Relaxed structures from a DFT study of Fe on Ti's site in BaTiO3 (P4mm)

They can include metastable forms and reference structures, such as a clean host or a free molecule. Learned potentials proposed many of the starting structures, and made any amorphous part.

A periodic cell (Ba12FeO36Ti11, charge -2, atomic moments summing to 4 μB), relaxed in r2SCAN:
60
Lattice="-3.972 -7.944 -4.1134 3.972 -7.944 4.1134 -7.944 3.972 4.1134" pbc="T T T"
Ti -5.917 -5.954 -2.139
O -1.982 -11.93 -2.002
O -3.951 -9.945 -2.01
O -1.979 -8.006 -2.018
O -5.975 -7.934 -2.003
O -7.99 -5.949 -1.999
O -4.077 -5.948 -2.019
O -1.989 -3.909 -2.018
Ba -3.966 -11.903 -0.017
O -5.953 -9.926 0.028
Ba -3.966 -7.943 -0.031
Ba -7.975 -3.957 -0.004
Ba -3.947 -3.981 -0.029
O -2.012 -13.894 0.096
O -1.962 -9.932 0.105
O -9.936 -5.972 0.103
O -5.975 -5.941 0.103
O -5.932 -1.992 0.074
O -1.977 -1.983 0.126
O -1.991 -5.969 0.162
Ti -1.981 -9.929 1.976
Ti -5.964 -5.958 1.966
Ti -1.992 -5.962 1.986
Ti -9.948 -5.935 1.972
Fe -9.929 -1.988 2.047
Ti -5.999 -1.991 1.958
Ti -2.018 -1.986 2.037
O -2.009 -11.898 2.115
Ti -5.951 -9.933 2.083
O -3.956 -9.923 2.057
O 0 -9.921 2.096
O -1.986 -7.951 2.129
O -5.954 -7.921 2.067
O 1.987 -7.927 2.116
O -7.924 -5.967 2.105
O -3.975 -5.968 2.119
O -0.003 -5.963 2.118
O -5.93 -3.974 2.103
O -1.983 -3.985 2.124
O -7.841 -1.995 2.072
O -3.942 -1.995 2.101
O -5.94 -0.002 2.099
O -5.959 -9.928 3.978
Ba -7.938 -11.899 4.114
Ba -7.933 -7.97 4.103
Ba -4.001 -7.97 4.114
Ba 0.024 -7.954 4.095
Ba -7.95 -3.956 4.079
Ba -3.978 -3.96 4.104
Ba -7.968 -0.011 4.078
Ba -3.976 -0.011 4.099
O -1.995 -5.975 4.225
O -5.962 -5.947 4.218
O -5.966 -1.985 4.221
Ti -5.947 -5.976 6.091
Ti -1.962 -5.964 6.086
Ti -5.959 -1.981 6.084
O -3.973 -5.946 6.222
O -1.99 -3.981 6.178
O -3.991 -1.984 6.18

A periodic cell (Ba12FeO36Ti11, atomic moments summing to 3.9 μB), relaxed in r2SCAN:
60
Lattice="-3.972 -7.944 -4.1134 3.972 -7.944 4.1134 -7.944 3.972 4.1134" pbc="T T T"
Ti -5.97 -5.962 -2.153
O -1.968 -11.93 -1.997
O -3.968 -9.947 -2.019
O -1.974 -8.012 -1.964
O -5.954 -7.945 -2.008
O -7.938 -5.95 -2.015
O -3.994 -5.955 -1.971
Fe -2.017 -5.97 -1.996
O -1.969 -3.897 -1.969
Ba -3.975 -7.942 -0.037
O -1.99 -5.96 -0.012
Ba -7.972 -3.956 -0.005
Ba -3.991 -3.966 -0.033
O -1.986 -13.898 0.109
O -1.995 -9.951 0.127
O -5.952 -9.938 0.061
O -9.922 -5.96 0.098
O -5.972 -5.969 0.124
O -5.961 -1.974 0.098
O -1.978 -1.958 0.094
Ti -5.971 -9.937 1.867
Ti -2.016 -1.981 1.928
Ti -2.004 -9.947 1.964
Ti -9.962 -5.957 1.957
Ti -6.001 -5.967 1.966
Ti -2.018 -5.966 1.952
Ti -5.997 -1.994 1.954
O -5.938 -11.888 2.117
O -1.988 -11.912 2.121
O -7.9 -9.927 2.116
O -3.982 -9.928 2.119
O 0.002 -9.912 2.097
O -5.939 -7.97 2.126
O -1.983 -7.923 2.08
O 2.003 -7.919 2.111
O -7.923 -5.979 2.111
O -3.938 -5.963 2.069
O 0.001 -5.957 2.062
O -5.941 -3.979 2.1
O -1.982 -3.991 2.061
O -7.893 -1.983 2.137
O -3.951 -1.985 2.09
O -5.943 0.017 2.091
Ba -7.928 -11.895 4.1
Ba -7.929 -7.962 4.11
Ba -3.998 -7.961 4.107
Ba -0.011 -7.935 4.071
Ba -7.945 -3.982 4.085
Ba -3.988 -3.984 4.071
Ba 0.004 -3.99 4.065
Ba -7.943 0.005 4.079
Ba -3.994 0.011 4.074
O -5.944 -5.949 4.208
O -1.984 -5.945 4.194
O -5.929 -1.982 4.219
O -5.959 -9.933 4.478
Ti -5.973 -5.975 6.075
Ti -2.002 -5.963 6.062
Ti -5.971 -1.994 6.064
O -3.941 -5.933 6.208

A periodic cell (Ba12FeO36Ti11, charge +2, atomic moments summing to 3.7 μB), relaxed in r2SCAN:
60
Lattice="-3.972 -7.944 -4.1134 3.972 -7.944 4.1134 -7.944 3.972 4.1134" pbc="T T T"
Ti -6.064 -5.961 -2.154
O -1.975 -11.896 -2.013
O -3.951 -9.902 -2.011
O -5.923 -7.929 -2.003
O -1.972 -7.811 -2.003
O -7.923 -5.965 -2.021
O -3.808 -5.958 -2.004
O -1.975 -4.095 -2.002
Ba -3.961 -7.927 -0.018
Ba -0.022 -7.936 -0.019
Ba -7.962 -3.96 -0.025
Ba -3.962 -3.987 -0.019
O -1.967 -13.899 0.122
O -5.96 -9.925 0.076
O -1.984 -9.923 0.108
O -5.952 -5.955 0.106
O -1.979 -5.956 0.133
O -9.927 -5.947 0.126
O -5.97 -1.988 0.12
O -1.972 -1.989 0.101
Ti -5.986 -9.935 1.88
Ti -5.965 -5.962 1.947
Ti -5.884 -1.991 1.948
Ti -1.938 -1.99 1.938
Ti -2.021 -9.94 1.951
Ti -9.917 -6.037 1.957
Ti -2.008 -5.969 1.966
Fe -9.926 -1.985 1.976
O -5.963 -11.909 2.103
O -1.952 -11.93 2.114
O 0.036 -9.958 2.112
O -7.926 -9.929 2.097
O -3.97 -9.937 2.093
O 1.997 -7.958 2.103
O -5.965 -7.949 2.101
O -1.97 -7.949 2.116
O -3.974 -5.953 2.104
O 0.032 -5.957 2.114
O -7.959 -5.934 2.103
O -5.987 -3.957 2.11
O -1.971 -3.951 2.11
O -8.062 -1.983 2.104
O -3.993 -1.976 2.082
O -5.986 -0.005 2.112
Ba -7.932 -11.894 4.099
Ba -7.934 -7.958 4.101
Ba -3.994 -7.959 4.081
Ba -0.01 -7.941 4.083
Ba -3.984 -3.976 4.068
Ba -0.008 -3.983 4.085
Ba -7.96 -0.021 4.093
Ba -3.979 0.001 4.074
O -5.957 -5.966 4.243
O -1.998 -5.957 4.23
O -5.965 -1.986 4.231
O -5.948 -9.928 4.337
Ti -2.062 -5.966 6.066
Ti -5.992 -5.89 6.072
Ti -5.981 -1.995 6.065
O -3.975 -5.981 6.222

A periodic cell (Ba12FeO36Ti11, charge -3, atomic moments summing to 3.1 μB), relaxed in r2SCAN:
60
Lattice="-3.972 -7.944 -4.1134 3.972 -7.944 4.1134 -7.944 3.972 4.1134" pbc="T T T"
Ba -3.981 -7.939 -4.107
Ti -5.913 -5.955 -2.105
O -1.992 -11.934 -2.022
O -3.962 -9.941 -2.024
O -1.989 -8.009 -2.033
O -5.977 -7.932 -2.029
O -4.063 -5.951 -2.017
Fe -1.979 -5.96 -2.03
O -7.987 -5.949 -2.001
Ba -3.963 -11.91 -0.008
Ba -3.975 -7.941 -0.013
Ba -7.951 -3.963 0.009
Ba -3.96 -3.982 -0.009
O -2.005 -13.894 0.085
O -1.967 -9.929 0.078
O -9.931 -5.963 0.077
O -5.972 -5.947 0.087
O -5.937 -1.989 0.052
O -1.983 -1.987 0.062
O -1.984 -5.968 0.152
Ti -1.975 -9.927 2.008
Ti -5.956 -5.96 2.011
Ti -1.987 -5.963 2.004
Ti -9.938 -5.934 2.004
Ti -5.995 -1.987 1.983
O -2.012 -11.901 2.097
O 1.985 -11.851 2.08
Ti -5.941 -9.933 2.111
O -3.971 -9.924 2.053
O -0.008 -9.924 2.083
O -1.998 -7.953 2.104
O -5.957 -7.931 2.058
O 1.977 -7.92 2.09
O -7.937 -5.969 2.108
O -3.976 -5.968 2.12
O -0.004 -5.962 2.117
O -5.942 -3.973 2.084
O -1.991 -3.983 2.094
O -7.852 -1.99 2.083
O -3.95 -1.993 2.087
Ti -2.009 -1.99 2.074
O -5.95 -0.003 2.083
O -5.963 -9.93 3.985
Ba -7.941 -7.971 4.114
Ba -3.982 -7.961 4.126
Ba 0.023 -7.951 4.108
Ba -7.937 -3.956 4.098
Ba -3.976 -3.966 4.117
O -1.984 -1.984 4.08
Ba -7.95 0 4.104
Ba -3.968 -0.006 4.111
O -5.963 -5.954 4.183
O -1.991 -5.968 4.214
O -5.957 -1.982 4.202
Ti -5.943 -5.98 6.142
Ti -1.96 -5.96 6.116
Ti -5.951 -1.982 6.103
O -3.975 -5.948 6.216
O -1.993 -3.973 6.17
O -3.99 -1.985 6.178

A periodic cell (Ba12FeO36Ti11, charge -1, atomic moments summing to 4.9 μB), relaxed in r2SCAN:
60
Lattice="-3.972 -7.944 -4.1134 3.972 -7.944 4.1134 -7.944 3.972 4.1134" pbc="T T T"
Ti -5.94 -5.963 -2.155
O -1.976 -11.931 -1.998
O -3.958 -9.941 -2.005
O -1.981 -7.996 -2.016
O -5.957 -7.943 -1.999
O -7.953 -5.957 -1.998
O -4.02 -5.957 -2.014
O -1.981 -3.922 -2.012
Ba -3.969 -7.935 -0.033
Ba -7.959 -3.963 -0.024
Ba -3.964 -3.983 -0.039
O -1.993 -13.9 0.104
O -5.949 -9.923 0.109
O -1.976 -9.929 0.113
O -9.931 -5.972 0.097
O -5.956 -5.949 0.113
O -5.941 -1.989 0.097
O -1.983 -1.985 0.126
O -1.987 -5.959 0.157
Fe -9.945 -1.987 1.921
Ti -5.971 -9.935 1.995
Ti -1.993 -9.934 1.964
Ti -5.982 -5.962 1.963
Ti -2.008 -5.964 1.984
Ti -9.962 -5.941 1.954
Ti -5.995 -1.997 1.951
Ti -2.017 -1.993 1.979
O -5.948 -11.918 2.103
O -1.989 -11.91 2.111
O -7.937 -9.928 2.093
O -3.954 -9.925 2.094
O 0.005 -9.92 2.103
O -5.945 -7.931 2.101
O -1.981 -7.948 2.125
O 1.992 -7.931 2.117
O -7.924 -5.963 2.104
O -3.964 -5.957 2.121
O 0.008 -5.959 2.115
O -5.938 -3.969 2.111
O -1.979 -3.971 2.128
O -7.894 -1.988 2.093
O -3.948 -1.988 2.114
O -5.945 -0.003 2.11
O -5.957 -9.927 4.115
Ba -7.936 -7.951 4.089
Ba -3.989 -7.954 4.094
Ba 0 -7.946 4.09
Ba -7.962 -3.959 4.077
Ba -3.974 -3.967 4.1
Ba -0.006 -3.969 4.095
Ba -7.965 -0.009 4.078
Ba -3.975 -0.004 4.094
O -1.985 -5.965 4.232
O -5.958 -5.941 4.211
O -5.962 -1.985 4.222
Ti -5.965 -5.974 6.066
Ti -1.982 -5.969 6.081
Ti -5.98 -1.984 6.075
O -3.964 -5.951 6.222
Ba -3.969 -3.964 8.202

A periodic cell (Ba12FeO36Ti11, charge +1, atomic moments summing to 2.9 μB), relaxed in r2SCAN:
60
Lattice="-3.972 -7.944 -4.1134 3.972 -7.944 4.1134 -7.944 3.972 4.1134" pbc="T T T"
Ti -6.073 -5.96 -2.143
O -1.967 -11.894 -2.008
O -3.942 -9.911 -2.012
O -5.931 -7.929 -2.005
O -1.949 -7.814 -2.001
O -7.916 -5.956 -2.02
O -3.8 -5.948 -2
O -1.954 -4.051 -2
Ba -3.965 -7.925 -0.048
Ba -7.976 -3.951 -0.001
Ba -3.974 -3.985 -0.041
Ba -11.903 -3.947 0.012
O -1.969 -13.899 0.121
O -5.96 -9.927 0.076
O -1.982 -9.922 0.097
O -5.95 -5.959 0.093
O -1.968 -5.952 0.117
O -9.92 -5.946 0.119
O -5.965 -1.985 0.111
O -1.977 -1.986 0.096
Ti -5.995 -9.938 1.888
Ti -2.029 -9.936 1.949
Ti -6.002 -5.97 1.946
Ti -5.982 -1.999 1.946
Ti -2.015 -1.998 1.938
Ti -9.964 -6.036 1.964
Ti -2.035 -5.974 1.962
Fe -9.936 -1.988 2
O -5.946 -11.901 2.112
O -1.96 -11.924 2.107
O -7.914 -9.928 2.108
O -3.959 -9.933 2.096
O 0.027 -9.942 2.107
O -5.945 -7.95 2.106
O 2.002 -7.961 2.109
O -1.966 -7.947 2.107
O -3.949 -5.958 2.098
O 0.04 -5.957 2.116
O -7.924 -5.948 2.101
O -5.948 -3.968 2.108
O -1.968 -3.956 2.103
O -7.968 -1.974 2.105
O -3.97 -1.975 2.083
O -5.952 0.011 2.113
Ba -7.931 -7.968 4.119
Ba -4.004 -7.962 4.098
Ba -0.026 -7.948 4.084
Ba -7.967 -3.963 4.07
Ba -3.992 -3.977 4.067
Ba -0.02 -3.98 4.08
Ba -7.967 -0.021 4.077
Ba -3.993 -0.007 4.078
O -5.951 -5.965 4.235
O -1.995 -5.952 4.225
O -5.955 -1.99 4.235
O -5.931 -9.921 4.345
Ti -2.07 -5.968 6.07
Ti -6.004 -5.938 6.075
Ti -5.997 -2.02 6.075
O -3.957 -5.959 6.226

A periodic cell (Ba12FeO36Ti11, atomic moments summing to 3.9 μB), relaxed in r2SCAN:
60
Lattice="-3.972 -7.944 -4.1134 3.972 -7.944 4.1134 -7.944 3.972 4.1134" pbc="T T T"
Ti -6.032 -5.939 -2.148
O -1.971 -11.886 -2.011
O -3.922 -9.903 -2.012
O -5.926 -7.917 -2.003
O -3.849 -5.957 -2.044
O -7.901 -5.949 -2.019
Ba -3.973 -7.929 -0.032
Ba -3.955 -3.977 -0.039
Ba -0.048 -3.984 -0.035
Ba -7.978 -3.95 -0.033
O -1.972 -13.886 0.114
O -5.957 -9.907 0.096
O -1.961 -9.9 0.09
O -9.924 -5.948 0.11
O -5.936 -5.927 0.089
O -5.957 -1.985 0.111
O -1.974 -1.992 0.117
O -1.975 -5.953 0.207
Ti -5.993 -5.954 1.947
Fe -9.95 -1.975 1.941
Ti -6.004 -1.985 1.948
Ti -6.013 -9.927 2.025
Ti -2.031 -9.912 1.952
Ti -9.963 -5.977 1.958
Ti -2.034 -5.952 2.008
Ti -2.026 -1.979 1.994
O -5.957 -11.927 2.074
O -1.951 -11.905 2.1
O -7.945 -9.92 2.071
O -3.922 -9.923 2.064
O 0.045 -9.934 2.114
O 1.997 -7.956 2.113
O -5.955 -7.894 2.071
O -1.96 -7.948 2.136
O -7.924 -5.922 2.089
O -3.962 -5.94 2.128
O 0.044 -5.948 2.145
O -9.908 -3.865 2.062
O -5.95 -3.938 2.11
O -1.966 -3.946 2.14
O -7.963 -1.977 2.062
O -3.953 -1.966 2.096
O -9.914 -0.109 2.07
O -5.953 0.009 2.118
O -5.945 -9.921 4.024
Ba -7.945 -11.891 4.11
Ba -4.02 -7.954 4.089
Ba -7.936 -7.946 4.103
Ba -0.016 -7.946 4.106
Ba -7.98 -3.935 4.068
Ba -3.996 -3.942 4.083
Ba -0.029 -3.943 4.098
Ba -3.98 -0.003 4.082
O -1.993 -5.964 4.231
O -5.963 -5.945 4.243
O -5.985 -1.971 4.233
Ti -2.066 -5.958 6.076
Ti -6.009 -5.885 6.083
Ti -6.005 -1.955 6.079
O -3.96 -5.969 6.224

A periodic cell (Ba26FeO78Ti25, charge -2, atomic moments summing to 4 μB), relaxed in r2SCAN:
130
Lattice="11.9159 3.972 0 0 11.9159 -4.1134 3.972 0 12.3402" pbc="T T T"
O 5.98 13.897 -4.019
Ti 5.943 9.938 -2.157
Ti 9.923 9.937 -2.152
Ti 1.971 9.967 -2.161
Ti 9.91 13.911 -2.157
O 1.99 7.902 -2.005
O 5.968 7.924 -2.003
O 3.995 9.9 -2.012
O 7.955 9.909 -2.004
O 11.915 9.91 -2.003
O 1.989 11.815 -2.019
O 5.98 11.89 -2.011
O 9.929 11.893 -2.004
O 7.976 13.886 -1.997
O 11.909 13.873 -2.009
O 1.989 1.98 -0.059
Ba 3.955 3.953 -0.012
Ba 7.944 3.971 -0.022
Ba 3.973 7.938 -0.024
Ba 7.946 7.941 -0.022
Ba 11.936 7.926 -0.011
Ba 3.964 11.927 -0.041
Ba 7.94 11.919 -0.023
Ba 11.919 11.913 -0.028
O 1.986 5.974 0.098
O 5.954 5.957 0.104
O 9.909 5.959 0.098
O 1.99 9.926 0.11
O 5.958 9.934 0.108
O 9.93 9.933 0.113
O 9.939 13.907 0.116
Fe 1.986 1.983 1.948
Ti 5.922 1.986 1.954
Ti 2.001 5.916 1.955
Ti 5.976 5.947 1.954
Ti 9.966 5.956 1.955
Ti 1.991 9.907 1.957
Ti 5.961 9.924 1.957
Ti 9.94 9.921 1.958
Ti 9.934 13.895 1.961
O 4.07 1.979 2.098
O 5.974 3.982 2.101
O 9.913 3.959 2.103
O 1.984 4.073 2.101
O 3.98 5.987 2.107
O 7.911 5.972 2.119
O 11.818 5.963 2.102
O 1.985 7.996 2.12
O 5.959 7.967 2.105
O 9.907 7.971 2.108
O 3.976 9.953 2.106
O 7.935 9.953 2.111
O 11.896 9.962 2.107
O 5.956 11.927 2.108
O 9.922 11.939 2.113
O 11.916 13.922 2.108
Ba 3.966 3.957 4.069
Ba 7.938 3.966 4.087
Ba 11.928 3.977 4.066
Ba 3.974 7.947 4.084
Ba 7.939 7.948 4.086
Ba 11.928 7.934 4.067
Ba 3.983 11.928 4.095
Ba 7.929 11.928 4.096
Ba 11.916 11.918 4.086
O 1.984 1.989 4.249
O 5.967 1.986 4.241
O 5.95 5.956 4.228
O 9.918 5.958 4.229
O 5.957 9.925 4.228
O 9.933 9.93 4.228
O 13.902 9.941 4.231
O 9.942 13.904 4.23
O 13.906 13.909 4.236
Ti 5.957 1.981 6.102
Ti 13.902 5.944 6.079
Ti 5.952 5.956 6.075
Ti 9.926 5.95 6.073
Ti 5.952 9.938 6.083
Ti 9.925 9.93 6.073
Ti 13.902 9.923 6.074
Ti 9.922 13.906 6.084
Ti 13.898 13.907 6.081
O 3.971 1.996 6.222
O 7.952 1.999 6.223
O 5.956 3.979 6.22
O 9.93 3.983 6.224
O 13.901 3.992 6.228
O 3.97 5.956 6.223
O 7.942 5.96 6.222
O 11.908 5.966 6.22
O 5.958 7.934 6.218
O 9.931 7.945 6.221
O 13.901 7.953 6.226
O 3.977 9.927 6.227
O 7.951 9.927 6.223
O 11.918 9.928 6.22
O 5.961 11.892 6.206
O 9.934 11.91 6.225
O 13.905 11.915 6.228
O 11.93 13.898 6.22
Ba 3.984 3.962 8.211
Ba 7.929 3.964 8.211
Ba 11.917 3.974 8.201
Ba 3.971 7.945 8.205
Ba 7.94 7.943 8.2
Ba 11.915 7.943 8.2
Ba 7.924 11.932 8.211
Ba 11.913 11.916 8.201
O 5.96 1.984 8.324
O 5.956 5.957 8.332
O 9.928 5.955 8.339
O 13.894 5.961 8.349
O 5.96 9.906 8.315
O 9.933 9.924 8.334
O 13.901 9.925 8.34
O 13.906 13.899 8.332
Ti 5.952 5.979 10.192
Ti 9.923 5.962 10.189
Ti 13.9 5.964 10.201
O 3.958 1.979 10.319
Ti 5.952 2.001 10.268
O 7.969 1.979 10.317
O 5.961 3.968 10.322
O 9.935 3.962 10.342
O 13.907 3.968 10.347
O 7.951 5.941 10.336
O 11.911 5.947 10.333
O 13.904 7.932 10.345
Ba 3.989 0.018 12.33

A periodic cell (Ba26FeO78Ti25, atomic moments summing to 3.9 μB), relaxed in r2SCAN:
130
Lattice="11.9159 3.972 0 0 11.9159 -4.1134 3.972 0 12.3402" pbc="T T T"
Ti 1.985 9.873 -2.168
Ti 5.952 9.927 -2.161
Ti 9.93 9.917 -2.156
Ti 9.934 13.895 -2.162
O 1.995 12.031 -2.059
O 1.984 7.992 -2.013
O 5.948 7.953 -2.005
O 7.941 9.938 -2.004
O 11.92 9.945 -2.006
O 3.962 9.954 -2.006
O 5.949 11.925 -2.002
O 9.932 11.929 -2.002
O 7.929 13.904 -2.012
O 11.925 13.926 -2.009
O 1.992 1.982 -0.106
Ba 3.951 11.945 -0.051
Ba 3.949 3.945 -0.023
Ba 7.934 3.963 -0.037
Ba 3.969 7.949 -0.038
Ba 7.933 7.943 -0.034
Ba 11.931 7.917 -0.014
Ba 7.932 11.918 -0.028
Ba 11.909 11.918 -0.034
O 5.957 1.981 0.116
O 5.951 5.95 0.118
O 1.986 5.953 0.108
O 9.929 5.952 0.107
O 1.985 9.949 0.108
O 5.949 9.928 0.113
O 9.931 9.924 0.113
O 9.935 13.902 0.106
Fe 1.982 1.982 1.925
Ti 1.962 6.008 1.948
Ti 9.924 13.907 1.948
Ti 5.964 1.978 1.953
Ti 5.911 5.952 1.954
Ti 9.876 5.95 1.95
Ti 5.94 9.935 1.953
Ti 9.913 9.928 1.951
Ti 1.976 9.985 1.955
O 3.917 1.985 2.062
O 1.996 3.855 2.055
O 5.953 3.964 2.11
O 9.941 3.975 2.108
O 3.972 5.929 2.104
O 7.975 5.948 2.096
O 12.01 5.953 2.057
O 1.988 7.894 2.094
O 5.956 7.922 2.103
O 9.945 7.927 2.106
O 3.967 9.91 2.104
O 7.948 9.915 2.1
O 11.931 9.899 2.103
O 5.956 11.897 2.107
O 9.94 11.899 2.101
O 7.955 13.891 2.096
O 11.929 13.885 2.101
O 13.902 15.86 2.136
Ba 3.949 3.936 4.067
Ba 7.934 3.961 4.086
Ba 11.937 4.001 4.055
Ba 3.969 7.938 4.085
Ba 7.941 7.936 4.078
Ba 11.936 7.911 4.056
Ba 3.983 11.916 4.099
Ba 7.936 11.92 4.08
Ba 11.91 11.91 4.083
O 5.94 1.98 4.237
O 5.956 5.947 4.213
O 9.947 5.951 4.212
O 5.957 9.91 4.214
O 9.935 9.918 4.219
O 13.902 9.901 4.211
O 9.944 13.896 4.215
O 13.9 13.886 4.22
O 1.987 1.981 4.329
Ti 5.938 1.985 6.1
Ti 5.951 5.948 6.055
Ti 9.933 5.954 6.06
Ti 13.893 5.978 6.121
Ti 5.955 9.92 6.058
Ti 9.927 9.921 6.055
Ti 13.896 9.918 6.061
Ti 9.916 13.89 6.058
Ti 13.898 13.897 6.062
O 5.959 3.967 6.218
O 9.936 3.961 6.215
O 3.972 5.949 6.211
O 7.947 5.947 6.206
O 11.902 5.95 6.246
O 5.957 7.93 6.211
O 9.93 7.936 6.215
O 13.9 7.952 6.25
O 3.974 9.921 6.214
O 7.946 9.919 6.208
O 11.919 9.923 6.214
O 5.959 11.888 6.183
O 9.935 11.91 6.211
O 13.902 11.907 6.213
O 11.924 13.897 6.219
O 3.979 1.977 6.253
Ba 3.981 3.96 8.209
Ba 7.935 3.953 8.194
Ba 11.903 3.965 8.207
Ba 3.968 7.936 8.186
Ba 7.943 7.934 8.185
Ba 11.905 7.946 8.206
Ba 7.926 11.924 8.205
Ba 11.912 11.908 8.193
O 5.964 1.981 8.328
O 5.957 5.969 8.336
O 9.918 5.956 8.343
O 13.884 5.954 8.345
O 5.959 9.932 8.334
O 9.926 9.93 8.342
O 13.901 9.933 8.346
O 13.901 13.9 8.342
Ti 5.956 5.905 10.176
Ti 9.922 5.945 10.18
Ti 13.903 5.95 10.187
O 3.951 1.984 10.301
Ti 5.955 1.955 10.251
O 7.969 1.981 10.298
O 5.957 4.001 10.297
O 9.927 3.973 10.331
O 13.897 3.97 10.331
O 7.933 5.97 10.335
O 11.903 5.961 10.337
O 13.898 7.95 10.336
Ba 3.989 0.011 12.323

A periodic cell (Ba26FeO78Ti25, charge +2, atomic moments summing to 3.7 μB), relaxed in r2SCAN:
130
Lattice="11.9159 3.972 0 0 11.9159 -4.1134 3.972 0 12.3402" pbc="T T T"
Ti 5.972 9.925 -2.152
Ti 9.993 13.898 -2.151
Ti 2.01 9.842 -2.145
Ti 9.944 9.916 -2.149
O 1.987 7.984 -2.003
O 5.945 7.97 -1.995
O 11.922 9.942 -1.993
O 3.95 9.973 -1.991
O 7.936 9.955 -1.996
O 5.932 11.945 -1.988
O 9.941 11.945 -1.993
O 1.989 12.063 -1.993
O 7.928 13.919 -2.006
O 11.93 13.942 -1.994
Ba 3.964 3.954 -0.011
Ba 7.945 3.978 -0.039
Ba 7.934 7.947 -0.031
Ba 11.919 7.929 -0.006
Ba 3.976 7.951 -0.026
Ba 3.969 11.935 -0.013
Ba 7.951 11.91 -0.017
Ba 11.908 11.915 -0.02
O 5.949 1.991 0.131
O 1.99 5.944 0.131
O 5.952 5.954 0.137
O 9.945 5.959 0.132
O 1.985 9.946 0.118
O 5.958 9.929 0.132
O 9.937 9.92 0.127
O 9.935 13.903 0.121
O 1.99 1.989 0.233
Fe 1.988 1.989 1.984
Ti 6.05 1.986 1.97
Ti 1.957 6.048 1.972
Ti 5.889 5.961 1.969
Ti 9.834 5.957 1.972
Ti 5.941 9.939 1.962
Ti 9.913 9.931 1.964
Ti 1.975 9.999 1.961
Ti 9.927 13.912 1.956
O 3.843 1.991 2.119
O 1.993 3.832 2.122
O 5.937 3.959 2.128
O 9.959 3.989 2.128
O 3.968 5.923 2.122
O 7.971 5.946 2.109
O 12.064 5.959 2.118
O 1.99 7.905 2.106
O 5.955 7.92 2.122
O 9.964 7.916 2.125
O 3.974 9.914 2.116
O 7.964 9.904 2.114
O 11.946 9.89 2.12
O 5.966 11.902 2.114
O 9.948 11.893 2.113
O 7.951 13.889 2.103
O 11.93 13.888 2.114
O 13.907 15.87 2.126
Ba 3.961 3.959 4.11
Ba 7.946 3.973 4.108
Ba 11.925 3.996 4.106
Ba 7.943 7.948 4.101
Ba 11.922 7.937 4.108
Ba 3.973 7.952 4.107
Ba 3.97 11.908 4.094
Ba 7.958 11.906 4.083
Ba 11.908 11.923 4.101
O 5.95 1.984 4.221
O 5.963 5.956 4.231
O 9.946 5.958 4.226
O 5.963 9.933 4.243
O 9.934 9.928 4.24
O 13.906 9.918 4.223
O 9.927 13.902 4.241
O 13.904 13.9 4.233
O 1.989 1.987 4.266
Ti 5.952 1.987 6.064
Ti 5.955 5.951 6.067
Ti 9.932 5.968 6.071
Ti 13.897 5.991 6.09
Ti 5.961 9.92 6.078
Ti 9.927 9.933 6.076
Ti 13.896 9.939 6.067
Ti 9.931 13.895 6.075
Ti 13.908 13.906 6.07
O 3.981 1.977 6.236
O 5.965 3.966 6.224
O 9.938 3.963 6.227
O 3.98 5.955 6.223
O 7.954 5.954 6.221
O 11.921 5.954 6.242
O 5.965 7.947 6.229
O 9.935 7.941 6.231
O 13.906 7.946 6.24
O 3.976 9.939 6.23
O 7.947 9.935 6.231
O 11.926 9.933 6.228
O 5.962 11.94 6.228
O 9.928 11.923 6.231
O 13.906 11.917 6.224
O 11.916 13.909 6.231
Ba 3.966 3.976 8.198
Ba 7.958 3.969 8.193
Ba 11.91 3.975 8.213
Ba 3.976 7.931 8.192
Ba 7.952 7.934 8.198
Ba 11.914 7.947 8.213
Ba 7.942 11.928 8.219
Ba 11.928 11.913 8.202
O 5.966 1.981 8.313
O 13.909 5.961 8.348
O 5.963 5.951 8.361
O 9.927 5.96 8.355
O 5.96 9.948 8.36
O 9.927 9.941 8.355
O 13.907 9.935 8.357
O 13.912 13.914 8.36
Ti 5.961 1.957 10.118
Ti 5.962 5.888 10.192
Ti 9.922 5.944 10.188
Ti 13.9 5.953 10.188
O 3.993 1.997 10.34
O 7.925 1.994 10.344
O 5.958 3.972 10.342
O 9.924 3.986 10.344
O 13.909 3.981 10.338
O 7.937 5.969 10.349
O 11.919 5.972 10.343
O 13.906 7.959 10.344
Ba 3.985 0.017 12.325
